Relaxed structures: ZrTi2C3

In ZrTi2C3, one C atom in 12 (next to 3 Ti and 3 Zr) was replaced by B or P. All runs used one cell of 24 atoms, in which the atoms and the lattice relaxed.

B substituting for C (next to 3 Ti and 3 Zr) in ZrTi2C3 (P-3m1), 1 in 12, relaxed in r2SCAN:
{"group": "P3m1", "cell": {"a": 6.347, "c": 7.725}, "sites": [["B", "1a", 0, 0, 0.8156], ["C", "1b", "1/3", "2/3", 0.1817], ["C", "1c", "2/3", "1/3", 0.5001], ["C", "3d", 0.0001, 0.5, 0.8185], ["C", "3d", 0.167, 0.3339, 0.4994], ["C", "3d", 0.3344, 0.1672, 0.1825], ["Ti", "1a", 0, 0, 0.3418], ["Ti", "1b", "1/3", "2/3", 0.6599], ["Ti", "3d", 0.0006, 0.5003, 0.3404], ["Ti", "3d", 0.3405, 0.1703, 0.6565], ["Zr", "1c", "2/3", "1/3", 0.9996], ["Zr", "3d", 0.1681, 0.3363, 0.003]]}

B substituting for C (next to 3 Ti and 3 Zr) in ZrTi2C3 (P-3m1), 1 in 12, relaxed in PBE:
{"group": "P3m1", "cell": {"a": 6.351, "c": 7.728}, "sites": [["B", "1a", 0, 0, 0.8154], ["C", "1b", "1/3", "2/3", 0.1817], ["C", "1c", "2/3", "1/3", 0.5], ["C", "3d", 0.0001, 0.5, 0.8185], ["C", "3d", 0.1669, 0.3339, 0.4995], ["C", "3d", 0.3343, 0.1671, 0.1825], ["Ti", "1a", 0, 0, 0.3417], ["Ti", "1b", "1/3", "2/3", 0.6599], ["Ti", "3d", 0.0006, 0.5003, 0.3404], ["Ti", "3d", 0.3407, 0.1703, 0.6564], ["Zr", "1c", "2/3", "1/3", 0.9997], ["Zr", "3d", 0.1682, 0.3365, 0.0031]]}

P substituting for C (next to 3 Ti and 3 Zr) in ZrTi2C3 (P-3m1), 1 in 12, relaxed in r2SCAN:
{"group": "P3m1", "cell": {"a": 6.405, "c": 7.803}, "sites": [["C", "1b", "1/3", "2/3", 0.1858], ["C", "1c", "2/3", "1/3", 0.4957], ["C", "3d", 0.1679, 0.3357, 0.4975], ["C", "3d", 0.3343, 0.1672, 0.1822], ["C", "3d", 0.5003, 0.0006, 0.8189], ["P", "1a", 0, 0, 0.8114], ["Ti", "1a", 0, 0, 0.3428], ["Ti", "1b", "1/3", "2/3", 0.6601], ["Ti", "3d", 0.0022, 0.5011, 0.3409], ["Ti", "3d", 0.3542, 0.1771, 0.6509], ["Zr", "1c", "2/3", "1/3", 0.001], ["Zr", "3d", 0.1715, 0.343, 0.0107]]}

P substituting for C (next to 3 Ti and 3 Zr) in ZrTi2C3 (P-3m1), 1 in 12, relaxed in PBE:
{"group": "P3m1", "cell": {"a": 6.41, "c": 7.806}, "sites": [["C", "1b", "1/3", "2/3", 0.1862], ["C", "1c", "2/3", "1/3", 0.4952], ["C", "3d", 0.1678, 0.3356, 0.4978], ["C", "3d", 0.3343, 0.1672, 0.1825], ["C", "3d", 0.5002, 0.0004, 0.819], ["P", "1a", 0, 0, 0.8111], ["Ti", "1a", 0, 0, 0.3428], ["Ti", "1b", "1/3", "2/3", 0.6602], ["Ti", "3d", 0.0022, 0.5011, 0.3407], ["Ti", "3d", 0.3544, 0.1772, 0.6506], ["Zr", "1c", "2/3", "1/3", 0.0011], ["Zr", "3d", 0.1715, 0.3431, 0.0107]]}
